Relaxed structures: TiSi

The amount of Sb in TiSi was varied, by putting it in place of one Si atom in cells of 32, 16 and 8 atoms. In each cell the atoms and the lattice relaxed.

Sb substituting for Si in TiSi (Pnma), 6.25% Sb, relaxed in PBEsol (Quantum ESPRESSO):
32
Lattice="-6.4872 0 -4.9916 6.4904 0 -4.9959 0.0016 -7.314 -4.9937" pbc="T T T"
Si 0.296 -6.4 -11.755
Sb 3.586 -6.4 -10.81
Si -2.968 -6.4 -10.732
Ti -1.139 -4.577 -10.634
Ti 1.124 -2.71 -9.354
Ti -5.349 -6.4 -9.339
Ti 1.142 -6.4 -9.331
Si -3.53 -4.579 -9.252
Si 2.918 -4.488 -9.176
Ti -2.015 -6.4 -8.28
Si -0.259 -4.561 -8.223
Si 6.188 -4.58 -8.212
Si -0.301 -0.905 -8.21
Ti 4.379 -6.4 -8.113
Ti -2.091 -2.762 -8.128
Ti 4.398 -2.723 -8.13
Ti -4.433 -4.491 -6.867
Ti 2.056 -0.995 -6.869
Si 0.29 -6.4 -6.763
Ti 2.085 -4.565 -6.813
Si -6.21 -2.751 -6.774
Si 0.279 -2.734 -6.776
Ti -4.404 -0.921 -6.811
Si 3.534 -2.753 -5.717
Si -2.954 -2.732 -5.715
Ti -1.07 -4.484 -5.622
Ti 5.419 -1.002 -5.624
Ti -1.14 -0.908 -5.64
Ti 1.123 -2.775 -4.36
Si -3.532 -0.907 -4.258
Si 2.917 -0.998 -4.183
Si -0.261 -0.924 -3.229

Sb substituting for Si in TiSi (Pnma), 12.5% Sb, relaxed in PBEsol (Quantum ESPRESSO):
16
Lattice="-0.0047 3.6982 5.0177 -0.0047 -3.6982 5.0177 6.5214 0 -0.0062" pbc="T T T"
Ti 4.508 0.925 1.726
Si 6.241 -0.937 1.779
Ti 2.038 -1.013 3.172
Si 0.292 0.925 3.235
Sb 3.592 0.925 4.192
Si 3.538 -2.774 4.282
Ti 5.441 -1.013 4.376
Ti 5.441 2.862 4.376
Ti 1.101 -2.774 5.646
Ti 1.132 0.925 5.673
Si 2.922 -0.999 5.836
Si 2.922 2.848 5.836
Si 6.237 -0.912 6.796
Ti 4.399 0.925 6.894
Ti 2.034 -0.837 8.189
Si 0.258 0.925 8.226

Sb substituting for Si in TiSi (Pnma), 25% Sb, relaxed in PBEsol (Quantum ESPRESSO):
8
Lattice="0 3.7201 0 -0.005 0 5.08 6.6941 0 -0.0064" pbc="T T T"
Ti 1.12 0.93 0.629
Si 2.946 2.79 0.945
Ti 4.644 0.93 1.755
Si 6.419 2.79 1.807
Si 0.265 0.93 3.236
Ti 1.977 2.79 3.241
Sb 3.686 0.93 4.231
Ti 5.699 2.79 4.45
